Triclinic RbKAg2Cl6 from first principles

This crystal was derived from KAgCl3 (C2/c) by replacing 50% of the K by Rb in an ordered pattern.

How was it computed?
Structure relaxed by r2SCAN in the program VASP. Relaxed separately: PBEsol (VASP), the machine-learned potential SevenNet-l3i5 and BEEF-vdW (VASP).

Computing times, on virtual CPUs of a shared Intel Xeon server
Method | k-points | One run
r2SCAN (VASP) | 6×6×6 | not given
PBEsol (VASP) | 6×6×6 | not given
BEEF-vdW (VASP) | 6×6×6 | not given
SCAN (VASP) | 6×6×6 | not given
HSE06 (Quantum ESPRESSO) | 4×4×4 | 1.8 h on 16 CPUs
SevenNet-l3i5 | n/a | under 1 s on 1 CPU
One run is the wall time to compute the 10-atom cell from scratch, at fixed geometry with those k-points, plus any analysis of its bands, orbitals and charges, which differs between methods.

BEEF-vdW is a GGA with nonlocal correlation for dispersion forces, fitted with surface chemistry in mind.

Where are the atoms?
The crystal is triclinic (P-1). Its primitive cell in extended XYZ format, in Å:
10
Lattice="0.0031 -4.2953 -0.0979 -7.94 2.1435 0.1188 -2.7078 1.9764 -8.321" pbc="T T T"
Cl -4.053 1.914 -6.279
Cl -6.591 -2.09 -2.021
Cl -3.568 -0.933 -3.272
Cl -7.077 0.758 -5.028
Cl -1.614 -2.934 -1.131
Cl -9.031 2.758 -7.169
Rb -3.968 -1.076 0.01
K -1.354 0.988 -4.16
Ag 0 0 0
Ag -5.324 2.06 -4.101

Rb has 8 Cl at 3.21 to 3.54 Å; K has 8 Cl at 3.06 to 3.55 Å; Ag has 4 Cl at 2.35 to 2.53 Å.

What does the calculation predict?
Property | r2SCAN | PBEsol | SevenNet-l3i5 | BEEF-vdW
Formation energy (eV/atom) | −1.221 | −1.059 | −1.065 | −1.163
Volume per atom (Å³) | 28.61 | 28.76 | 33.52 | 32.35
Bulk modulus (GPa) | 15 | 14 | 11 | 13
Shear modulus (GPa) | 7 | 6 | 6 | 5
Debye temperature from elasticity (K) | 160 | 146 | 154 | 137

It has no band gap in r2SCAN. Local-orbital LDA in the program SIESTA has no result, as its relaxation didn't settle in 14 steps.

What is known of its stability?
At 0 K, SevenNet-l3i5 finds no imaginary vibration in a supercell of 40 atoms.